Crystal record: BaMgGa4 (P6/mmm)

This crystal was built from SrMgGa4 (P6/mmm) by replacing Sr by Ba.

We optimised the atoms and lattice with plane-wave r2SCAN in VASP, keeping the symmetry. For comparison we relaxed it with PBEsol (VASP), the machine-learned potential PET-OMAD-S and SCAN+rVV10 (VASP).

Computing times, on virtual CPUs of a shared Intel Xeon server
Method | k-points | One run
r2SCAN (VASP) | 9×9×5 | not given
r2SCAN (GPAW) | 9×9×5 | 1.9 min on 4 CPUs
PBEsol (VASP) | 9×9×5 | not given
SCAN+rVV10 (VASP) | 9×9×5 | not given
PET-OMAD-S | n/a | under 1 s on 1 CPU
One run is the wall time to compute the 6-atom cell from scratch, at fixed geometry with those k-points, plus any analysis of its bands, orbitals and charges, which differs between methods.

SCAN+rVV10 is the meta-GGA SCAN with nonlocal correlation for dispersion forces. The density of states is a broadened average over interpolated bands, and can be 20% or more from the value at the Fermi level itself.

The crystal is hexagonal, P6/mmm (No. 191), with a = 4.549 Å, c = 7.645 Å. Its sites are Mg 1b (0, 0, 1/2); Ga 4h (1/3, 2/3, 0.314); Ba 1a (0, 0, 0).

At 0 K, PET-OMAD-S finds no imaginary vibration in a supercell of 48 atoms.

Formation energy (eV/atom): r2SCAN gives −0.380, PBEsol gives −0.372, PET-OMAD-S gives −0.353, SCAN+rVV10 gives −0.421
Volume per atom (Å³): r2SCAN gives 22.83, PBEsol gives 22.24, PET-OMAD-S gives 22.23, SCAN+rVV10 gives 22.42
Bulk modulus (GPa): PET-OMAD-S gives 43
Density of states at E_F (states/eV per atom): r2SCAN gives 0.46, PBEsol gives 0.49, SCAN+rVV10 gives 0.46

It has no band gap in r2SCAN.